Relaxed structures: SiC

The crystal structure of SiC was changed from R3m to zinc blende or wurtzite. The composition was held, and the atoms and the lattice relaxed within each structure's symmetry.

SiC (R3m), relaxed in PBE (VASP):
{"group": "R3m", "cell": {"a": 3.095, "c": 144.25}, "sites": [["C", "3a", 0, 0, 0.057], ["C", "3a", 0, 0, 0.0921], ["C", "3a", 0, 0, 0.1623], ["C", "3a", 0, 0, 0.1974], ["C", "3a", 0, 0, 0.2675], ["C", "3a", 0, 0, 0.3026], ["C", "3a", 0, 0, 0.3552], ["C", "3a", 0, 0, 0.4078], ["C", "3a", 0, 0, 0.4605], ["C", "3a", 0, 0, 0.5131], ["C", "3a", 0, 0, 0.5657], ["C", "3a", 0, 0, 0.6184], ["C", "3a", 0, 0, 0.671], ["C", "3a", 0, 0, 0.7061], ["C", "3a", 0, 0, 0.7763], ["C", "3a", 0, 0, 0.8114], ["C", "3a", 0, 0, 0.8816], ["C", "3a", 0, 0, 0.9167], ["C", "3a", 0, 0, 0.9868], ["Si", "3a", 0, 0, 0.0701], ["Si", "3a", 0, 0, 0.1053], ["Si", "3a", 0, 0, 0.1754], ["Si", "3a", 0, 0, 0.2105], ["Si", "3a", 0, 0, 0.2807], ["Si", "3a", 0, 0, 0.3158], ["Si", "3a", 0, 0, 0.3684], ["Si", "3a", 0, 0, 0.421], ["Si", "3a", 0, 0, 0.4737], ["Si", "3a", 0, 0, 0.5263], ["Si", "3a", 0, 0, 0.5789], ["Si", "3a", 0, 0, 0.6316], ["Si", "3a", 0, 0, 0.6842], ["Si", "3a", 0, 0, 0.7193], ["Si", "3a", 0, 0, 0.7894], ["Si", "3a", 0, 0, 0.8246], ["Si", "3a", 0, 0, 0.8947], ["Si", "3a", 0, 0, 0.9298], ["Si", "3a", 0, 0, 0]]}
